Relaxed structures: MgSe

In MgSe, every Se atom was replaced by O, S or Te. Each began in the structure of MgSe, and the atoms and the lattice relaxed within its symmetry.

MgSe (P42/mnm), relaxed in r2SCAN (our DFT code):
{"group": "P4_2/mnm", "cell": {"a": 7.165, "c": 4.271}, "sites": [["Mg", "4f", 0.1719, 0.1719, 0], ["Se", "4g", 0.1896, 0.8104, 0]]}

MgSe (P42/mnm), relaxed in optB88-vdW (VASP):
{"group": "P4_2/mnm", "cell": {"a": 7.176, "c": 4.292}, "sites": [["Mg", "4f", 0.1723, 0.1723, 0], ["Se", "4g", 0.1899, 0.8101, 0]]}

MgO (P42/mnm), relaxed in r2SCAN (our DFT code):
{"group": "P4_2/mnm", "cell": {"a": 5.499, "c": 3.267}, "sites": [["Mg", "4f", 0.1791, 0.1791, 0], ["O", "4g", 0.1836, 0.8164, 0]]}

MgO (P42/mnm), relaxed in optB88-vdW (VASP):
{"group": "P4_2/mnm", "cell": {"a": 5.519, "c": 3.281}, "sites": [["Mg", "4f", 0.1793, 0.1793, 0], ["O", "4g", 0.1837, 0.8163, 0]]}

MgS (P42/mnm), relaxed in r2SCAN (our DFT code):
{"group": "P4_2/mnm", "cell": {"a": 6.821, "c": 4.066}, "sites": [["Mg", "4f", 0.1731, 0.1731, 0], ["S", "4g", 0.1887, 0.8113, 0]]}

MgS (P42/mnm), relaxed in optB88-vdW (VASP):
{"group": "P4_2/mnm", "cell": {"a": 6.819, "c": 4.077}, "sites": [["Mg", "4f", 0.1735, 0.1735, 0], ["S", "4g", 0.1889, 0.8111, 0]]}

MgTe (P42/mnm), relaxed in r2SCAN (our DFT code):
{"group": "P4_2/mnm", "cell": {"a": 7.794, "c": 4.641}, "sites": [["Mg", "4f", 0.1695, 0.1695, 0], ["Te", "4g", 0.1913, 0.8087, 0]]}

MgTe (P42/mnm), relaxed in optB88-vdW (VASP):
{"group": "P4_2/mnm", "cell": {"a": 7.791, "c": 4.66}, "sites": [["Mg", "4f", 0.1701, 0.1701, 0], ["Te", "4g", 0.1916, 0.8084, 0]]}

MgS (P42/mnm), held on the lattice of MgSe, relaxed in r2SCAN (our DFT code):
{"group": "P4_2/mnm", "cell": {"a": 7.165, "c": 4.271}, "sites": [["Mg", "4f", 0.1731, 0.1731, 0], ["S", "4g", 0.186, 0.814, 0]]}

MgS (P42/mnm), held on the lattice of MgSe, relaxed in PBEsol (our DFT code):
{"group": "P4_2/mnm", "cell": {"a": 7.149, "c": 4.272}, "sites": [["Mg", "4f", 0.1736, 0.1736, 0], ["S", "4g", 0.1857, 0.8143, 0]]}

MgS (P42/mnm), held on the lattice of MgSe, relaxed in optB88-vdW (VASP):
{"group": "P4_2/mnm", "cell": {"a": 7.176, "c": 4.292}, "sites": [["Mg", "4f", 0.1736, 0.1736, 0], ["S", "4g", 0.1861, 0.8139, 0]]}
